Relaxed structures: Co6AlSi

One point defect at a time was put into Co6AlSi: Si vacancy; Co vacancy (next to 8 Co and 4 Si); Co vacancy (next to 4 Al and 8 Co). The perfect cell has 32 atoms. Its lattice was held, and the atoms relaxed.

Co6AlSi (P4/mmm), spin-polarized, relaxed in PBEsol:
{"group": "P4/mmm", "cell": {"a": 3.633, "c": 6.442}, "sites": [["Al", "1b", 0, 0, 0.5], ["Co", "1a", 0, 0, 0], ["Co", "1d", 0.5, 0.5, 0.5], ["Co", "4i", 0, 0.5, 0.2401], ["Si", "1c", 0.5, 0.5, 0]]}

A neutral Si vacancy in Co6AlSi (P4/mmm), 32-atom cell, spin-polarized, relaxed in PBEsol:
{"group": "I4/mmm", "cell": {"a": 7.265, "c": 12.884}, "sites": [["Al", "8f", 0.25, 0.25, 0.25], ["Co", "4d", 0, 0.5, 0.25], ["Co", "4e", 0, 0, 0.2501], ["Co", "8h", 0.2423, 0.2423, 0], ["Co", "16n", 0, 0.2437, 0.1193], ["Co", "16n", 0, 0.2507, 0.3829], ["Si", "2b", 0, 0, 0.5], ["Si", "4c", 0, 0.5, 0]]}

A neutral Co vacancy (next to 8 Co and 4 Si) in Co6AlSi (P4/mmm), 32-atom cell, spin-polarized, relaxed in PBEsol:
{"group": "I4/mmm", "cell": {"a": 7.265, "c": 12.884}, "sites": [["Al", "4d", 0, 0.5, 0.25], ["Al", "4e", 0, 0, 0.2481], ["Co", "2b", 0, 0, 0.5], ["Co", "4c", 0, 0.5, 0], ["Co", "8f", 0.25, 0.25, 0.25], ["Co", "16n", 0, 0.2449, 0.1149], ["Co", "16n", 0, 0.2494, 0.3788], ["Si", "8h", 0.2477, 0.2477, 0.5]]}

A neutral Co vacancy (next to 4 Al and 8 Co) in Co6AlSi (P4/mmm), 32-atom cell, spin-polarized, relaxed in PBEsol:
31
Lattice="0 7.2653 0 -7.2653 0 0 3.6327 3.6327 6.4422" pbc="T T T"
Co -3.639 0 0
Si -5.456 1.816 0.032
Si -1.824 1.816 0
Co -3.64 3.631 0
Co -0.006 3.633 0
Si -5.456 5.448 0
Co -0.007 7.264 0
Co -3.614 1.816 1.536
Co -0.034 1.816 1.534
Co -5.456 3.659 1.535
Co -5.456 7.238 1.534
Co -1.823 3.645 1.552
Co -3.627 5.449 1.552
Co -0.02 5.449 1.553
Co -1.823 7.252 1.553
Co -1.823 1.816 3.221
Al -3.668 3.604 3.221
Al 0.021 3.603 3.221
Co -1.823 5.448 3.221
Co 1.809 5.449 3.221
Al -3.668 7.293 3.221
Al 0.022 7.295 3.221
Co -1.823 3.645 4.889
Co 1.809 3.659 4.906
Co -3.627 5.449 4.89
Co -0.02 5.449 4.888
Co 1.809 7.238 4.907
Co -1.823 7.252 4.889
Co -3.614 9.081 4.906
Co -0.034 9.081 4.908
Si 1.81 9.081 6.409
